Crystal record: Ca5VO6 (C2/m)

The starting structure is a calculated one from the Alexandria database (agm006137066).

The geometry is from HSE06 (our DFT code, 420 eV cutoff) under symmetry constraints. Single-point runs followed with rev-vdW-DF2+U+SOC (VASP; U = 3.1 eV on V d). Values from r2SCAN (our DFT code) follow a separate relaxation.

Computing times, on virtual CPUs of a shared AMD EPYC server
Method | k-points | One run
HSE06 (our DFT code) | 3×3×3 | 1.7 min on 1 CPU
r2SCAN (our DFT code) | 5×5×5 | 2.2 min on 1 CPU
rev-vdW-DF2+U+SOC (VASP) | 5×5×5 | not given
r2SCAN+D3(BJ)-ATM (our DFT code) | 5×5×5 | 56 s on 1 CPU
mBEEF (VASP) | 5×5×5 | not given
r2SCAN0 (our DFT code) | 3×3×3 | 74 s on 2 CPUs
PBEsol+DMFT (w2dynamics) | 6×8×8 | not given
One run is the wall time to compute the 12-atom cell from scratch, at fixed geometry with those k-points, plus any analysis of its bands, orbitals and charges, which differs between methods. Semilocal runs correct the energies, forces and stresses of HSE06 (our DFT code) and r2SCAN0 (our DFT code) for a coarse k-mesh, and a single run's time leaves them out. DMFT's k-points and times are for primitive cells, which can have fewer atoms, and one run covers its bands and all the iterations of its loop.

The HSE06 k-mesh is coarse, which can put its gap about 0.05 eV off. Bulk Ca5VO6 was computed with parallel spins. At its relaxed geometry under PBEsol, the lower of two antiparallel starts ends about 35 meV per magnetic atom lower, so the moment, gap and stability given are not the ground state's.

Monoclinic, C2/m (No. 12), with a = 5.771 Å, b = 9.995 Å, c = 5.762 Å, β = 109.5°
O 4i (0.741, 0, 0.258), 8j (0.258, 0.161, 0.255)
Ca 2a (0, 0, 0), 4g (0, 0.336, 0), 4h (0, 0.167, 1/2)
V 2d (0, 1/2, 1/2)

Ca has 6 O at 2.34 to 2.44 Å; V has 6 O at 2.27 to 2.28 Å.

Property | HSE06 | r2SCAN | rev-vdW-DF2+U+SOC
Band gap (eV) | 2.77 | 1.33 | 1.69
Formation energy (eV/atom) | −2.890 | −3.028 | n/a
Spin moment per atom (μB) | 0.25 | 0.25 | 0.25
Volume per atom (Å³) | 13.06 | 13.01 | n/a
Highest TO phonon at Γ (cm⁻¹) | 496 | 491 | n/a

r2SCAN0 typically makes a semiconductor's gap 0.7 eV too wide. The hybrid r2SCAN0 in our DFT code disagrees on the band gap, giving 4.07 eV. PBEsol in our DFT code disagrees on the band gap, giving 0.33 eV. Dynamical mean-field theory (PBEsol+DMFT in w2dynamics; U = 5.8 eV and J = 0.64 eV on V d; a static U of 8 eV on O p) describes the paramagnet at 600 K. Such results depend on U and J, and a gap is typically 0.6 eV off. The paramagnet is an insulator, whose states are 87% V d just below the gap and 40% just above. It has a gap of about 3.2 eV and unscreened d moments of up to 2.9 μB.

At 0 K, HSE06 finds no imaginary vibration at the zone centre.